Relaxed structures: TaRu

In TaRu, a fraction x of the Ta atoms was replaced by Nb. Every composition used one cell of 8 atoms with 4 of these sites, and the atoms and the lattice relaxed.

TaRu (P4/mmm), relaxed in r2SCAN (VASP):
{"group": "P4/mmm", "cell": {"a": 3.051, "c": 3.391}, "sites": [["Ru", "1d", 0.5, 0.5, 0.5], ["Ta", "1a", 0, 0, 0]]}

TaRu (P4/mmm), relaxed in optPBE-vdW (VASP):
{"group": "P4/mmm", "cell": {"a": 3.061, "c": 3.435}, "sites": [["Ru", "1d", 0.5, 0.5, 0.5], ["Ta", "1a", 0, 0, 0]]}

Ta3NbRu4 (I4/mmm), unstable to distortion according to a learned potential, relaxed in r2SCAN (VASP):
{"group": "I4/mmm", "cell": {"a": 6.102, "c": 6.78}, "sites": [["Nb", "2a", 0, 0, 0], ["Ru", "8f", 0.25, 0.25, 0.25], ["Ta", "2b", 0, 0, 0.5], ["Ta", "4c", 0, 0.5, 0]]}

Ta3NbRu4 (I4/mmm), unstable to distortion according to a learned potential, relaxed in PBEsol (Quantum ESPRESSO):
{"group": "I4/mmm", "cell": {"a": 6.05, "c": 6.754}, "sites": [["Nb", "2a", 0, 0, 0], ["Ru", "8f", 0.25, 0.25, 0.25], ["Ta", "2b", 0, 0, 0.5], ["Ta", "4c", 0, 0.5, 0]]}

Ta3NbRu4 (I4/mmm), unstable to distortion according to a learned potential, relaxed in optPBE-vdW (VASP):
{"group": "I4/mmm", "cell": {"a": 6.127, "c": 6.855}, "sites": [["Nb", "2a", 0, 0, 0], ["Ru", "8f", 0.25, 0.25, 0.25], ["Ta", "2b", 0, 0, 0.5], ["Ta", "4c", 0, 0.5, 0]]}

TaNbRu2 (P4/mmm), relaxed in r2SCAN (VASP):
{"group": "P4/mmm", "cell": {"a": 4.314, "c": 3.391}, "sites": [["Nb", "1a", 0, 0, 0], ["Ru", "2e", 0, 0.5, 0.5], ["Ta", "1c", 0.5, 0.5, 0]]}

TaNbRu2 (P4/mmm), relaxed in optPBE-vdW (VASP):
{"group": "P4/mmm", "cell": {"a": 4.336, "c": 3.421}, "sites": [["Nb", "1a", 0, 0, 0], ["Ru", "2e", 0, 0.5, 0.5], ["Ta", "1c", 0.5, 0.5, 0]]}

TaNb3Ru4 (I4/mmm), unstable to distortion according to a learned potential, relaxed in PBEsol (Quantum ESPRESSO):
{"group": "I4/mmm", "cell": {"a": 6.056, "c": 6.738}, "sites": [["Nb", "2a", 0, 0, 0], ["Nb", "4c", 0, 0.5, 0], ["Ru", "8f", 0.25, 0.25, 0.25], ["Ta", "2b", 0, 0, 0.5]]}

TaNb3Ru4 (I4/mmm), unstable to distortion according to a learned potential, relaxed in optPBE-vdW (VASP):
{"group": "I4/mmm", "cell": {"a": 6.133, "c": 6.837}, "sites": [["Nb", "2a", 0, 0, 0], ["Nb", "4c", 0, 0.5, 0], ["Ru", "8f", 0.25, 0.25, 0.25], ["Ta", "2b", 0, 0, 0.5]]}

NbRu (P4/mmm), relaxed in r2SCAN (VASP):
{"group": "P4/mmm", "cell": {"a": 3.052, "c": 3.387}, "sites": [["Nb", "1a", 0, 0, 0], ["Ru", "1d", 0.5, 0.5, 0.5]]}

NbRu (P4/mmm), relaxed in optPBE-vdW (VASP):
{"group": "P4/mmm", "cell": {"a": 3.066, "c": 3.418}, "sites": [["Nb", "1a", 0, 0, 0], ["Ru", "1d", 0.5, 0.5, 0.5]]}
